Relaxed structures: Pt5CdP

In Pt5CdP, one Cd atom in 4 was replaced by Al or Ga. All runs used one cell of 28 atoms, in which the atoms and the lattice relaxed.

Pt5CdP (P4/mmm), relaxed in r2SCAN (our DFT code):
{"group": "P4/mmm", "cell": {"a": 3.935, "c": 7.101}, "sites": [["Cd", "1c", 0.5, 0.5, 0], ["P", "1b", 0, 0, 0.5], ["Pt", "1a", 0, 0, 0], ["Pt", "4i", 0, 0.5, 0.299]]}

Pt5CdP (P4/mmm), relaxed in PBEsol (VASP):
{"group": "P4/mmm", "cell": {"a": 3.922, "c": 7.038}, "sites": [["Cd", "1c", 0.5, 0.5, 0], ["P", "1b", 0, 0, 0.5], ["Pt", "1a", 0, 0, 0], ["Pt", "4i", 0, 0.5, 0.2985]]}

Pt5CdP (P4/mmm), relaxed in rVV10 (our DFT code):
{"group": "P4/mmm", "cell": {"a": 4.003, "c": 7.221}, "sites": [["Cd", "1c", 0.5, 0.5, 0], ["P", "1b", 0, 0, 0.5], ["Pt", "1a", 0, 0, 0], ["Pt", "4i", 0, 0.5, 0.2987]]}

Pt5CdP (P4/mmm), relaxed in r2SCAN+D3(BJ)-ATM (our DFT code):
{"group": "P4/mmm", "cell": {"a": 3.926, "c": 7.081}, "sites": [["Cd", "1c", 0.5, 0.5, 0], ["P", "1b", 0, 0, 0.5], ["Pt", "1a", 0, 0, 0], ["Pt", "4i", 0, 0.5, 0.2989]]}

Pt5CdP (P4/mmm), relaxed in HSE06 (our DFT code):
{"group": "P4/mmm", "cell": {"a": 3.921, "c": 7.101}, "sites": [["Cd", "1c", 0.5, 0.5, 0], ["P", "1b", 0, 0, 0.5], ["Pt", "1a", 0, 0, 0], ["Pt", "4i", 0, 0.5, 0.3004]]}

Al substituting for Cd in Pt5CdP (P4/mmm), 1 in 4, relaxed in r2SCAN (our DFT code):
{"group": "I4/mmm", "cell": {"a": 7.848, "c": 14.108}, "sites": [["Al", "2b", 0, 0, 0.5], ["Cd", "2a", 0, 0, 0], ["Cd", "4c", 0, 0.5, 0], ["P", "8f", 0.25, 0.25, 0.25], ["Pt", "8h", 0.2406, 0.2406, 0.5], ["Pt", "16n", 0, 0.2467, 0.352], ["Pt", "16n", 0, 0.2506, 0.1488]]}

Al substituting for Cd in Pt5CdP (P4/mmm), 1 in 4, relaxed in PBEsol (VASP):
{"group": "I4/mmm", "cell": {"a": 7.822, "c": 14.0}, "sites": [["Al", "2a", 0, 0, 0], ["Cd", "2b", 0, 0, 0.5], ["Cd", "4c", 0, 0.5, 0], ["P", "8f", 0.25, 0.25, 0.25], ["Pt", "8h", 0.2415, 0.2415, 0], ["Pt", "16n", 0, 0.2467, 0.1478], ["Pt", "16n", 0, 0.2506, 0.3514]]}

Al substituting for Cd in Pt5CdP (P4/mmm), 1 in 4, relaxed in rVV10 (our DFT code):
{"group": "I4/mmm", "cell": {"a": 7.982, "c": 14.354}, "sites": [["Al", "2a", 0, 0, 0], ["Cd", "2b", 0, 0, 0.5], ["Cd", "4c", 0, 0.5, 0], ["P", "8f", 0.25, 0.25, 0.25], ["Pt", "8h", 0.2399, 0.2399, 0], ["Pt", "16n", 0, 0.2468, 0.1482], ["Pt", "16n", 0, 0.2506, 0.3515]]}

Al substituting for Cd in Pt5CdP (P4/mmm), 1 in 4, relaxed in r2SCAN+D3(BJ)-ATM (our DFT code):
{"group": "I4/mmm", "cell": {"a": 7.832, "c": 14.069}, "sites": [["Al", "2b", 0, 0, 0.5], ["Cd", "2a", 0, 0, 0], ["Cd", "4c", 0, 0.5, 0], ["P", "8f", 0.25, 0.25, 0.25], ["Pt", "8h", 0.2409, 0.2409, 0.5], ["Pt", "16n", 0, 0.2467, 0.3521], ["Pt", "16n", 0, 0.2506, 0.1487]]}

Al substituting for Cd in Pt5CdP (P4/mmm), 1 in 4, relaxed in HSE06 (our DFT code):
{"group": "I4/mmm", "cell": {"a": 7.821, "c": 14.1}, "sites": [["Al", "2a", 0, 0, 0], ["Cd", "2b", 0, 0, 0.5], ["Cd", "4c", 0, 0.5, 0], ["P", "8f", 0.25, 0.25, 0.25], ["Pt", "8h", 0.24, 0.24, 0], ["Pt", "16n", 0, 0.2468, 0.1488], ["Pt", "16n", 0, 0.2506, 0.3506]]}

Ga substituting for Cd in Pt5CdP (P4/mmm), 1 in 4, relaxed in r2SCAN (our DFT code):
{"group": "I4/mmm", "cell": {"a": 7.845, "c": 14.15}, "sites": [["Cd", "2b", 0, 0, 0.5], ["Cd", "4c", 0, 0.5, 0], ["Ga", "2a", 0, 0, 0], ["P", "8f", 0.25, 0.25, 0.25], ["Pt", "8h", 0.24, 0.24, 0], ["Pt", "16n", 0, 0.2477, 0.1492], ["Pt", "16n", 0, 0.2504, 0.3515]]}

Ga substituting for Cd in Pt5CdP (P4/mmm), 1 in 4, relaxed in PBEsol (VASP):
{"group": "I4/mmm", "cell": {"a": 7.819, "c": 14.038}, "sites": [["Cd", "2a", 0, 0, 0], ["Cd", "4c", 0, 0.5, 0], ["Ga", "2b", 0, 0, 0.5], ["P", "8f", 0.25, 0.25, 0.25], ["Pt", "8h", 0.2409, 0.2409, 0.5], ["Pt", "16n", 0, 0.2476, 0.3511], ["Pt", "16n", 0, 0.2504, 0.1484]]}

Ga substituting for Cd in Pt5CdP (P4/mmm), 1 in 4, relaxed in rVV10 (our DFT code):
{"group": "I4/mmm", "cell": {"a": 7.98, "c": 14.401}, "sites": [["Cd", "2a", 0, 0, 0], ["Cd", "4c", 0, 0.5, 0], ["Ga", "2b", 0, 0, 0.5], ["P", "8f", 0.25, 0.25, 0.25], ["Pt", "8h", 0.24, 0.24, 0.5], ["Pt", "16n", 0, 0.248, 0.3506], ["Pt", "16n", 0, 0.2503, 0.1482]]}

Ga substituting for Cd in Pt5CdP (P4/mmm), 1 in 4, relaxed in r2SCAN+D3(BJ)-ATM (our DFT code):
{"group": "I4/mmm", "cell": {"a": 7.828, "c": 14.11}, "sites": [["Cd", "2a", 0, 0, 0], ["Cd", "4c", 0, 0.5, 0], ["Ga", "2b", 0, 0, 0.5], ["P", "8f", 0.25, 0.25, 0.25], ["Pt", "8h", 0.2404, 0.2404, 0.5], ["Pt", "16n", 0, 0.2477, 0.3509], ["Pt", "16n", 0, 0.2504, 0.1485]]}

Ga substituting for Cd in Pt5CdP (P4/mmm), 1 in 4, relaxed in HSE06 (our DFT code):
{"group": "I4/mmm", "cell": {"a": 7.82, "c": 14.136}, "sites": [["Cd", "2b", 0, 0, 0.5], ["Cd", "4c", 0, 0.5, 0], ["Ga", "2a", 0, 0, 0], ["P", "8f", 0.25, 0.25, 0.25], ["Pt", "8h", 0.24, 0.24, 0], ["Pt", "16n", 0, 0.2477, 0.1497], ["Pt", "16n", 0, 0.2505, 0.3508]]}
